Relaxed structures: CuAlF4

In CuAlF4 at 1 GPa, every Al atom was replaced by Sc, Ga, Lu or Tl. Each began in the structure of CuAlF4, and the atoms and the lattice relaxed at 1 GPa within its symmetry.

CuAlF4 (Cmmm), at 1 GPa, relaxed in PBEsol (GPAW):
{"group": "Cmmm", "cell": {"a": 6.771, "b": 7.36, "c": 2.835}, "sites": [["Al", "2c", 0, 0.5, 0.5], ["Cu", "2a", 0, 0, 0], ["F", "4h", 0.2369, 0, 0.5], ["F", "4i", 0, 0.3364, 0]]}

CuScF4 (Cmmm), at 1 GPa, relaxed in PBEsol (GPAW):
{"group": "Cmmm", "cell": {"a": 6.698, "b": 7.293, "c": 3.226}, "sites": [["Cu", "2a", 0, 0, 0], ["F", "4h", 0.204, 0, 0.5], ["F", "4i", 0, 0.325, 0], ["Sc", "2c", 0, 0.5, 0.5]]}

CuGaF4 (Cmmm), at 1 GPa, relaxed in PBEsol (GPAW):
{"group": "Cmmm", "cell": {"a": 6.723, "b": 7.194, "c": 3.046}, "sites": [["Cu", "2a", 0, 0, 0], ["F", "4h", 0.2159, 0, 0.5], ["F", "4i", 0, 0.323, 0], ["Ga", "2c", 0, 0.5, 0.5]]}

CuLuF4 (Cmmm), at 1 GPa, relaxed in PBEsol (GPAW):
{"group": "Cmmm", "cell": {"a": 6.799, "b": 7.397, "c": 3.425}, "sites": [["Cu", "2a", 0, 0, 0], ["F", "4h", 0.1904, 0, 0.5], ["F", "4i", 0, 0.3214, 0], ["Lu", "2c", 0, 0.5, 0.5]]}

CuTlF4 (Cmmm), at 1 GPa, spin-polarized, relaxed in PBEsol (GPAW):
{"group": "Cmmm", "cell": {"a": 7.052, "b": 7.165, "c": 3.357}, "sites": [["Cu", "2a", 0, 0, 0], ["F", "4h", 0.1814, 0, 0.5], ["F", "4i", 0, 0.2784, 0], ["Tl", "2c", 0, 0.5, 0.5]]}
